Relaxed structures: Hf2SnS4Se2

In Hf2SnS4Se2, one S atom in 16 (site 4 of 4) was replaced by P, As or Bi. All runs used one cell of 36 atoms, in which the atoms and the lattice relaxed.

Hf2SnS4Se2 (P3m1), relaxed in r2SCAN+D3(BJ):
{"group": "P3m1", "cell": {"a": 3.686, "c": 18.063}, "sites": [["Hf", "1a", 0, 0, 0.3347], ["Hf", "1a", 0, 0, 0.6714], ["S", "1b", "1/3", "2/3", 0.4126], ["S", "1b", "1/3", "2/3", 0.748], ["S", "1c", "2/3", "1/3", 0.2564], ["S", "1c", "2/3", "1/3", 0.9145], ["Se", "1b", "1/3", "2/3", 0.0845], ["Se", "1c", "2/3", "1/3", 0.5824], ["Sn", "1a", 0, 0, 0.9954]]}

Hf2SnS4Se2 (P3m1), relaxed in rVV10:
{"group": "P3m1", "cell": {"a": 3.739, "c": 17.974}, "sites": [["Hf", "1a", 0, 0, 0.3282], ["Hf", "1a", 0, 0, 0.6651], ["S", "1b", "1/3", "2/3", 0.0884], ["S", "1b", "1/3", "2/3", 0.7445], ["S", "1c", "2/3", "1/3", 0.2507], ["S", "1c", "2/3", "1/3", 0.5861], ["Se", "1b", "1/3", "2/3", 0.4193], ["Se", "1c", "2/3", "1/3", 0.9127], ["Sn", "1a", 0, 0, 0.005]]}

Hf2SnS4Se2 (P3m1), relaxed in HSE06+D3(BJ):
{"group": "P3m1", "cell": {"a": 3.65, "c": 17.419}, "sites": [["Hf", "1a", 0, 0, 0.3346], ["Hf", "1a", 0, 0, 0.6714], ["S", "1b", "1/3", "2/3", 0.416], ["S", "1b", "1/3", "2/3", 0.7516], ["S", "1c", "2/3", "1/3", 0.2529], ["S", "1c", "2/3", "1/3", 0.9122], ["Se", "1b", "1/3", "2/3", 0.0872], ["Se", "1c", "2/3", "1/3", 0.5788], ["Sn", "1a", 0, 0, 0.9953]]}

P substituting for S (site 4 of 4) in Hf2SnS4Se2 (P3m1), 1 in 16, spin-polarized, relaxed in r2SCAN+D3(BJ):
{"group": "P3m1", "cell": {"a": 7.38, "c": 17.894}, "sites": [["Hf", "1b", "1/3", "2/3", 0.3353], ["Hf", "1b", "1/3", "2/3", 0.6734], ["Hf", "3d", 0.3323, 0.1662, 0.673], ["Hf", "3d", 0.3332, 0.1666, 0.3352], ["P", "1a", 0, 0, 0.7522], ["S", "1a", 0, 0, 0.4137], ["S", "1c", "2/3", "1/3", 0.2563], ["S", "1c", "2/3", "1/3", 0.9121], ["S", "3d", 0.0012, 0.5006, 0.7498], ["S", "3d", 0.1662, 0.3325, 0.9117], ["S", "3d", 0.1668, 0.3335, 0.2564], ["S", "3d", 0.5001, 0.0002, 0.4138], ["Se", "1a", 0, 0, 0.0833], ["Se", "1c", "2/3", "1/3", 0.5827], ["Se", "3d", 0.0003, 0.5001, 0.0833], ["Se", "3d", 0.1669, 0.3338, 0.5828], ["Sn", "1b", "1/3", "2/3", 0.9931], ["Sn", "3d", 0.3333, 0.1666, 0.9934]]}

P substituting for S (site 4 of 4) in Hf2SnS4Se2 (P3m1), 1 in 16, spin-polarized, relaxed in rVV10:
{"group": "P3m1", "cell": {"a": 7.476, "c": 17.871}, "sites": [["Hf", "1b", "1/3", "2/3", 0.3352], ["Hf", "1b", "1/3", "2/3", 0.6729], ["Hf", "3d", 0.3287, 0.1644, 0.6735], ["Hf", "3d", 0.3333, 0.1666, 0.335], ["P", "1a", 0, 0, 0.7542], ["S", "1a", 0, 0, 0.4144], ["S", "1c", "2/3", "1/3", 0.2552], ["S", "1c", "2/3", "1/3", 0.9102], ["S", "3d", 0.0015, 0.5007, 0.7501], ["S", "3d", 0.1665, 0.333, 0.9099], ["S", "3d", 0.1668, 0.3335, 0.2553], ["S", "3d", 0.5001, 0.0002, 0.4146], ["Se", "1a", 0, 0, 0.0867], ["Se", "1c", "2/3", "1/3", 0.5809], ["Se", "3d", 0.1671, 0.3342, 0.5799], ["Se", "3d", 0.5001, 0.0002, 0.0868], ["Sn", "1b", "1/3", "2/3", 0.9938], ["Sn", "3d", 0.3333, 0.1667, 0.9938]]}

As substituting for S (site 4 of 4) in Hf2SnS4Se2 (P3m1), 1 in 16, spin-polarized, relaxed in r2SCAN+D3(BJ):
{"group": "P3m1", "cell": {"a": 7.387, "c": 17.912}, "sites": [["As", "1a", 0, 0, 0.7588], ["Hf", "1b", "1/3", "2/3", 0.3351], ["Hf", "1b", "1/3", "2/3", 0.6729], ["Hf", "3d", 0.3332, 0.1666, 0.335], ["Hf", "3d", 0.3353, 0.1677, 0.672], ["S", "1a", 0, 0, 0.4133], ["S", "1c", "2/3", "1/3", 0.2563], ["S", "1c", "2/3", "1/3", 0.9123], ["S", "3d", 0.001, 0.5005, 0.7491], ["S", "3d", 0.1666, 0.3332, 0.912], ["S", "3d", 0.1668, 0.3335, 0.2563], ["S", "3d", 0.5, 0.0001, 0.4134], ["Se", "1a", 0, 0, 0.0832], ["Se", "1c", "2/3", "1/3", 0.5818], ["Se", "3d", 0.1665, 0.333, 0.5828], ["Se", "3d", 0.5002, 0.0005, 0.0834], ["Sn", "1b", "1/3", "2/3", 0.9938], ["Sn", "3d", 0.3334, 0.1667, 0.9934]]}

As substituting for S (site 4 of 4) in Hf2SnS4Se2 (P3m1), 1 in 16, spin-polarized, relaxed in rVV10:
{"group": "P3m1", "cell": {"a": 7.483, "c": 17.908}, "sites": [["As", "1a", 0, 0, 0.7622], ["Hf", "1b", "1/3", "2/3", 0.3348], ["Hf", "1b", "1/3", "2/3", 0.6725], ["Hf", "3d", 0.3329, 0.1664, 0.6719], ["Hf", "3d", 0.3332, 0.1666, 0.3348], ["S", "1a", 0, 0, 0.414], ["S", "1c", "2/3", "1/3", 0.2553], ["S", "1c", "2/3", "1/3", 0.9103], ["S", "3d", 0, 0.5, 0.414], ["S", "3d", 0.0011, 0.5005, 0.7494], ["S", "3d", 0.1667, 0.3334, 0.2552], ["S", "3d", 0.1671, 0.3341, 0.9104], ["Se", "1a", 0, 0, 0.0864], ["Se", "1c", "2/3", "1/3", 0.5798], ["Se", "3d", 0.1667, 0.3334, 0.58], ["Se", "3d", 0.5008, 0.0015, 0.087], ["Sn", "1b", "1/3", "2/3", 0.9951], ["Sn", "3d", 0.3334, 0.1667, 0.9939]]}

Bi substituting for S (site 4 of 4) in Hf2SnS4Se2 (P3m1), 1 in 16, relaxed in r2SCAN+D3(BJ):
{"group": "P3m1", "cell": {"a": 7.377, "c": 18.28}, "sites": [["Bi", "1a", 0, 0, 0.7788], ["Hf", "1b", "1/3", "2/3", 0.3336], ["Hf", "1b", "1/3", "2/3", 0.6699], ["Hf", "3d", 0.3333, 0.1666, 0.3338], ["Hf", "3d", 0.3383, 0.1692, 0.6637], ["S", "1a", 0, 0, 0.4108], ["S", "1c", "2/3", "1/3", 0.2568], ["S", "1c", "2/3", "1/3", 0.9171], ["S", "3d", 0.0004, 0.5002, 0.4107], ["S", "3d", 0.1666, 0.3332, 0.2564], ["S", "3d", 0.1693, 0.3386, 0.9186], ["S", "3d", 0.5003, 0.0007, 0.7433], ["Se", "1a", 0, 0, 0.0851], ["Se", "1c", "2/3", "1/3", 0.5767], ["Se", "3d", 0.1672, 0.3344, 0.5789], ["Se", "3d", 0.5026, 0.0051, 0.087], ["Sn", "1b", "1/3", "2/3", 0.0019], ["Sn", "3d", 0.334, 0.167, 0.9974]]}

Bi substituting for S (site 4 of 4) in Hf2SnS4Se2 (P3m1), 1 in 16, relaxed in rVV10:
{"group": "P3m1", "cell": {"a": 7.489, "c": 18.161}, "sites": [["Bi", "1a", 0, 0, 0.7826], ["Hf", "1b", "1/3", "2/3", 0.3337], ["Hf", "1b", "1/3", "2/3", 0.6713], ["Hf", "3d", 0.3332, 0.1666, 0.334], ["Hf", "3d", 0.3391, 0.1696, 0.6639], ["S", "1a", 0, 0, 0.4123], ["S", "1c", "2/3", "1/3", 0.2563], ["S", "1c", "2/3", "1/3", 0.9133], ["S", "3d", 0.0008, 0.5004, 0.4121], ["S", "3d", 0.1665, 0.333, 0.2554], ["S", "3d", 0.1699, 0.3398, 0.915], ["S", "3d", 0.5005, 0.0009, 0.7447], ["Se", "1a", 0, 0, 0.0871], ["Se", "1c", "2/3", "1/3", 0.5749], ["Se", "3d", 0.167, 0.334, 0.5775], ["Se", "3d", 0.5039, 0.0078, 0.0897], ["Sn", "1b", "1/3", "2/3", 0.0029], ["Sn", "3d", 0.3342, 0.1671, 0.9963]]}

Bi substituting for S (site 4 of 4) in Hf2SnS4Se2 (P3m1), 1 in 16, relaxed in HSE06+D3(BJ):
{"group": "P3m1", "cell": {"a": 7.297, "c": 17.624}, "sites": [["Bi", "1a", 0, 0, 0.7826], ["Hf", "1b", "1/3", "2/3", 0.3332], ["Hf", "1b", "1/3", "2/3", 0.6707], ["Hf", "3d", 0.3333, 0.1667, 0.3337], ["Hf", "3d", 0.3383, 0.1691, 0.6639], ["S", "1a", 0, 0, 0.4142], ["S", "1c", "2/3", "1/3", 0.2532], ["S", "1c", "2/3", "1/3", 0.9138], ["S", "3d", 0.0005, 0.5003, 0.414], ["S", "3d", 0.1665, 0.3331, 0.2527], ["S", "3d", 0.1705, 0.341, 0.9161], ["S", "3d", 0.5007, 0.0015, 0.7474], ["Se", "1a", 0, 0, 0.087], ["Se", "1c", "2/3", "1/3", 0.5732], ["Se", "3d", 0.1678, 0.3355, 0.5754], ["Se", "3d", 0.5034, 0.0067, 0.0897], ["Sn", "1b", "1/3", "2/3", 0.0032], ["Sn", "3d", 0.3342, 0.1671, 0.9966]]}
